Relaxed structures: NbN

One point defect at a time was put into NbN: N vacancy; Nb vacancy; N interstitial. The perfect cell has 36 atoms. Its lattice was held, and the atoms relaxed.

A neutral N interstitial in NbN (P-6m2), 36-atom cell, relaxed in PBEsol (Quantum ESPRESSO):
37
Lattice="0 5.0818 5.7112 -4.401 2.5409 -5.7112 -4.401 -2.5409 5.7112" pbc="T T T"
N -2.852 1.67 -2.852
N -4.369 4.289 -2.857
N -5.2 1.901 -2.842
Nb -5.868 3.375 -1.452
Nb -7.428 0.795 -1.389
Nb -4.308 0.795 -1.389
Nb -1.467 0.827 -1.413
Nb -2.918 3.388 -1.435
Nb -4.409 5.91 -1.426
N -5.868 1.692 -0.012
N -2.922 1.693 0.006
N -4.391 4.216 -0.007
Nb -7.313 0.849 1.428
Nb -4.423 0.849 1.428
Nb -5.868 3.387 1.42
Nb -2.928 3.372 1.421
Nb -4.31 5.878 1.397
Nb -1.467 0.831 1.459
N -5.868 1.705 2.848
N -4.483 -0.871 2.859
N -2.135 -0.639 2.87
N -2.966 1.748 2.854
N -7.364 4.227 2.851
N -4.372 4.227 2.851
N -1.467 4.218 2.857
Nb -4.417 0.847 4.276
Nb -5.868 3.389 4.268
Nb -2.926 3.369 4.286
N -4.413 -0.848 5.717
N -5.868 1.691 5.688
N -2.944 1.675 5.704
N -7.323 4.21 5.71
N -4.413 4.21 5.71
N -1.467 4.214 5.747
Nb -4.407 0.832 7.132
Nb -3.025 3.337 7.108
Nb -5.868 3.369 7.135
